Computed properties of AlSbSiS (P3m1)

This crystal was modelled from AlPSiS (P3m1) by replacing P by Sb.

We optimised the atoms and lattice with plane-wave r2SCAN+D3(BJ) in VASP, keeping the symmetry. For comparison we relaxed it with the hybrid HSE06+D3(BJ) (VASP).

Computing times, on virtual CPUs of a shared Intel Xeon server
Method | k-points | One run
r2SCAN+D3(BJ) (VASP) | 9×9×4 | 48 s on 1 CPU
r2SCAN+rVV10 (VASP) | 9×9×4 | 71 s on 1 CPU
r2SCAN0 (VASP) | 5×5×2 | 94 s on 1 CPU
HSE06+D3(BJ) (VASP) | 4×4×2 | 62 s on 1 CPU
RPA@r2SCAN (VASP) | n/a | 24 min on 8 CPUs
One run is the wall time to compute the 4-atom cell from scratch, at fixed geometry with those k-points, plus any analysis of its bands, orbitals and charges, which differs between methods. Semilocal runs correct the energies, forces and stresses of HSE06+D3(BJ) (VASP) for a coarse k-mesh, and a single run's time leaves them out. The RPA's time for a cell covers about twenty starts of its program, on the primitive cell and several k-meshes, which count as one run.

Spin-orbit coupling is left out of the gap, though the crystal holds Sb. The formation energy's elemental references include the S8 molecule. A mobility here is the drift mobility that phonons alone allow, with no impurities, defects or alloy disorder; a Hall mobility can be 0.6 to 2 times that. It is from the Boltzmann equation at the r2SCAN+D3(BJ) geometry, with bands fitted to a separate HSE06 run and spin–orbit coupling added. The phonons and couplings are PBEsol's, as the program for them takes no meta-GGA. The phonons are adjusted to match the speeds of sound and zone-centre vibrations of r2SCAN+D3(BJ) (VASP), and PBEsol's permittivity is lowered by a rule tuned to measured ones. In tests with r2SCAN the mobility was 0.7 to 1.2 times the highest measured one for the purest crystals (Si, Ge, GaAs and InP). Across 33 crystals this ratio was typically 1.3, as it was with PBEsol, and between 0.8 and 5 in four cases out of five. A change of under about 10% can be numerical. For electrons, two kinds of valley lie so close in energy that HSE06's usual error could change the mobility greatly. HSE06+D3(BJ) (VASP): In tests on layered crystals, this functional made a layer's own lattice about 1% too small, and put the layers about 3% too close. The HSE06+D3(BJ) k-mesh is coarse, which can put its gap about 0.05 eV off.

The crystal is trigonal (P3m1). Its primitive cell in fractional coordinates:
a, b, c = 3.812, 3.812, 8.073 Å; α, β, γ = 90°, 90°, 120°
Al 0 0 0.9757
Si 0 0 0.2738
Sb 0.3333 0.6667 0.4324
S 0.6667 0.3333 0.8674

Band gap (eV): r2SCAN+D3(BJ) gives 1.03, HSE06+D3(BJ) gives 1.20
Formation energy (eV/atom): r2SCAN+D3(BJ) gives −0.411, HSE06+D3(BJ) gives −0.381
Volume per atom (Å³): r2SCAN+D3(BJ) gives 25.40, HSE06+D3(BJ) gives 24.04
Electron mobility at 300 K (mean over directions), in cm²/(V s): r2SCAN+D3(BJ) gives 57.9

In r2SCAN+D3(BJ) the valence edge is mainly Sb p and Si p. r2SCAN0 typically makes a semiconductor's gap 0.7 eV too wide. The hybrid r2SCAN0 in the program VASP disagrees on the band gap, giving 2.15 eV. All-electron LDA in the program FLEUR disagrees on the band gap, giving 0.70 eV.

At 0 K, r2SCAN+D3(BJ) finds no imaginary vibration at the zone centre. The RPA's numerical error is about 5 meV per atom in a crystal with a clear gap and 15 in one without, or at times three times that, so it doesn't resolve smaller differences. In RPA@r2SCAN (VASP), at the r2SCAN+D3(BJ) geometry, this crystal's formation energy from the elements is −0.488 eV/atom.